Relaxed structures: TiIrO4

A uniaxial stress strained TiIrO4 along [001]. Positive strain is tensile. Indices refer to the conventional cell of the ordered crystal (Cmmm). On the tetragonal axes of the simpler crystal in which Ti and Ir aren't told apart, [001] is of the type <001>. The atoms and the rest of the lattice relaxed, so that the only stress is the imposed one.

TiIrO4 (Cmmm), -2% uniaxial strain along [001], relaxed in PBEsol:
{"group": "Cmmm", "cell": {"a": 6.436, "b": 6.499, "c": 2.997}, "sites": [["Ir", "2c", 0, 0.5, 0.5], ["O", "4h", 0.1946, 0, 0.5], ["O", "4i", 0, 0.304, 0], ["Ti", "2a", 0, 0, 0]]}

TiIrO4 (Cmmm), -1% uniaxial strain along [001], relaxed in PBEsol:
{"group": "Cmmm", "cell": {"a": 6.42, "b": 6.47, "c": 3.027}, "sites": [["Ir", "2c", 0, 0.5, 0.5], ["O", "4h", 0.1938, 0, 0.5], ["O", "4i", 0, 0.3052, 0], ["Ti", "2a", 0, 0, 0]]}

TiIrO4 (Cmmm), +2% uniaxial strain along [001], relaxed in PBEsol:
{"group": "Cmmm", "cell": {"a": 6.37, "b": 6.389, "c": 3.119}, "sites": [["Ir", "2c", 0, 0.5, 0.5], ["O", "4h", 0.1917, 0, 0.5], ["O", "4i", 0, 0.3083, 0], ["Ti", "2a", 0, 0, 0]]}

TiIrO4 (Cmmm), +2% uniaxial strain along [001], other dimensions held, relaxed in PBEsol:
{"group": "Cmmm", "cell": {"a": 6.403, "b": 6.442, "c": 3.119}, "sites": [["Ir", "2c", 0, 0.5, 0.5], ["O", "4h", 0.1919, 0, 0.5], ["O", "4i", 0, 0.3083, 0], ["Ti", "2a", 0, 0, 0]]}
